Cubic Cs2SrMnBr6 from first principles

Cs2SrMnBr6 was derived from Cs2SrMgBr6 (Fm-3m) by replacing Mg by Mn.

How was it computed?
The geometry is from HSE06 (our DFT code, 420 eV cutoff) under symmetry constraints. Single-point runs followed with G0W0@HSE06 (VASP). Values from r2SCAN (our DFT code) follow a separate relaxation.

Computing times, on virtual CPUs of a shared AMD EPYC server
Method | k-points | One run
HSE06 (our DFT code) | 4×4×4 | 62 s on 6 CPUs
r2SCAN (our DFT code) | 4×4×4 | 57 s on 1 CPU
r2SCAN+rVV10 (our DFT code) | 4×4×4 | 38 s on 1 CPU
MS0 (VASP) | 4×4×4 | not given
G0W0@HSE06 (VASP) | 2×2×2 | not given
evGW0@r2SCAN (VASP) | 2×2×2 | not given
One run is the wall time to compute the 10-atom cell from scratch, at fixed geometry with those k-points, plus any analysis of its bands, orbitals and charges, which differs between methods.

The G0W0@HSE06 gap is rough, as its basis and k-mesh aren't fully converged. The formation energy's elemental references include the Br2 molecule and antiferromagnetic fcc Mn. Bulk Cs2SrMnBr6 was computed with parallel spins. At its relaxed geometry under PBEsol, the lower of two antiparallel starts ends within 15 meV per magnetic atom, so the true order is left open.

Where are the atoms?
The crystal is cubic, Fm-3m (No. 225), with a = 11.392 Å. Its sites are Mn 4b (0, 0, 1/2); Br 24e (0, 0, 0.2633); Sr 4a (0, 0, 0); Cs 8c (1/4, 1/4, 1/4).

What does the calculation predict?
Property | HSE06 | G0W0@HSE06 | r2SCAN
Band gap (eV) | 4.78 | 6.04 | 3.47
Formation energy (eV/atom) | −1.929 | n/a | −2.053
Spin moment per atom (μB) | 0.50 | n/a | 0.50
Volume per atom (Å³) | 36.96 | n/a | 36.37
Harmonic-mean hole mass (m_e) | n/a | n/a | 0.99
Highest TO phonon at Γ (cm⁻¹) | 170 | n/a | 175

The self-consistent evGW0@r2SCAN in the program VASP gives a band gap of 5.86 eV. All-electron LDA in the program FLEUR disagrees on the band gap, giving 1.91 eV.

What is known of its stability?
At 0 K, HSE06 finds a vibration that is very soft or unstable.